Relaxed structures: RuAl

In RuAl, one Al atom in 16 was replaced by V or As. All runs used one cell of 32 atoms, in which the atoms and the lattice relaxed.

V substituting for Al in RuAl (Pm-3m), 1 in 16, relaxed in r2SCAN (VASP):
{"group": "Fm-3m", "cell": {"a": 11.932}, "sites": [["Al", "4a", 0, 0, 0], ["Al", "8c", 0.25, 0.25, 0.25], ["Al", "24d", 0, 0.25, 0.25], ["Al", "24e", 0, 0, 0.2493], ["Ru", "32f", 0.1242, 0.1242, 0.3758], ["Ru", "32f", 0.1254, 0.1254, 0.1254], ["V", "4b", 0, 0, 0.5]]}

V substituting for Al in RuAl (Pm-3m), 1 in 16, relaxed in PBEsol (Quantum ESPRESSO):
{"group": "Fm-3m", "cell": {"a": 11.899}, "sites": [["Al", "4a", 0, 0, 0], ["Al", "8c", 0.25, 0.25, 0.25], ["Al", "24d", 0, 0.25, 0.25], ["Al", "24e", 0, 0, 0.2494], ["Ru", "32f", 0.1241, 0.1241, 0.3759], ["Ru", "32f", 0.1254, 0.1254, 0.1254], ["V", "4b", 0, 0, 0.5]]}

As substituting for Al in RuAl (Pm-3m), 1 in 16, relaxed in r2SCAN (VASP):
{"group": "Fm-3m", "cell": {"a": 11.933}, "sites": [["Al", "4a", 0, 0, 0], ["Al", "8c", 0.25, 0.25, 0.25], ["Al", "24d", 0, 0.25, 0.25], ["Al", "24e", 0, 0, 0.244], ["As", "4b", 0, 0, 0.5], ["Ru", "32f", 0.1226, 0.1226, 0.3774], ["Ru", "32f", 0.126, 0.126, 0.126]]}

As substituting for Al in RuAl (Pm-3m), 1 in 16, relaxed in PBEsol (Quantum ESPRESSO):
{"group": "Fm-3m", "cell": {"a": 11.904}, "sites": [["Al", "4a", 0, 0, 0], ["Al", "8c", 0.25, 0.25, 0.25], ["Al", "24d", 0, 0.25, 0.25], ["Al", "24e", 0, 0, 0.2444], ["As", "4b", 0, 0, 0.5], ["Ru", "32f", 0.1227, 0.1227, 0.3773], ["Ru", "32f", 0.126, 0.126, 0.126]]}
